Relaxed structures: W2MoC2Si

In W2MoC2Si, every Mo atom was replaced by Ti, V or Nb. Each began in the structure of W2MoC2Si, and the atoms and the lattice relaxed within its symmetry.

W2MoC2Si (Amm2), relaxed in r2SCAN:
{"group": "Amm2", "cell": {"a": 2.82, "b": 2.944, "c": 17.578}, "sites": [["C", "2b", 0.5, 0, 0.1219], ["C", "2b", 0.5, 0, 0.7663], ["Mo", "2a", 0, 0, 0.0289], ["Si", "2b", 0.5, 0, 0.436], ["W", "2a", 0, 0, 0.3103], ["W", "2a", 0, 0, 0.6699]]}

W2MoC2Si (Amm2), relaxed in PBEsol:
{"group": "Amm2", "cell": {"a": 2.816, "b": 2.918, "c": 17.515}, "sites": [["C", "2b", 0.5, 0, 0.1217], ["C", "2b", 0.5, 0, 0.7661], ["Mo", "2a", 0, 0, 0.0291], ["Si", "2b", 0.5, 0, 0.4359], ["W", "2a", 0, 0, 0.3105], ["W", "2a", 0, 0, 0.67]]}

W2TiC2Si (Amm2), relaxed in PBEsol:
{"group": "Amm2", "cell": {"a": 2.835, "b": 2.898, "c": 17.665}, "sites": [["C", "2b", 0.5, 0, 0.1221], ["C", "2b", 0.5, 0, 0.7661], ["Si", "2b", 0.5, 0, 0.4334], ["Ti", "2a", 0, 0, 0.0312], ["W", "2a", 0, 0, 0.3098], ["W", "2a", 0, 0, 0.6706]]}

W2VC2Si (Amm2), relaxed in PBEsol:
{"group": "Amm2", "cell": {"a": 2.801, "b": 2.877, "c": 17.365}, "sites": [["C", "2b", 0.5, 0, 0.1181], ["C", "2b", 0.5, 0, 0.7655], ["Si", "2b", 0.5, 0, 0.4384], ["V", "2a", 0, 0, 0.0313], ["W", "2a", 0, 0, 0.3112], ["W", "2a", 0, 0, 0.6687]]}

W2NbC2Si (Amm2), relaxed in PBEsol:
{"group": "Amm2", "cell": {"a": 2.835, "b": 2.885, "c": 18.155}, "sites": [["C", "2b", 0.5, 0, 0.1254], ["C", "2b", 0.5, 0, 0.7652], ["Nb", "2a", 0, 0, 0.0316], ["Si", "2b", 0.5, 0, 0.4302], ["W", "2a", 0, 0, 0.3084], ["W", "2a", 0, 0, 0.6726]]}
